Relaxed structures: TaS2

In a sheet of TaS2, every Ta atom was replaced by V, Nb or Sn. Each began in the structure of TaS2, and the atoms and the in-plane lattice relaxed within its symmetry.

A sheet of SnS2, relaxed in PBEsol (GPAW):
3
Lattice="3.6407 0 0 -1.8204 3.153 0 0 0 16.0863" pbc="T T F"
S 0 2.102 6.569
Sn 0 0 8.043
S 1.82 1.051 9.518
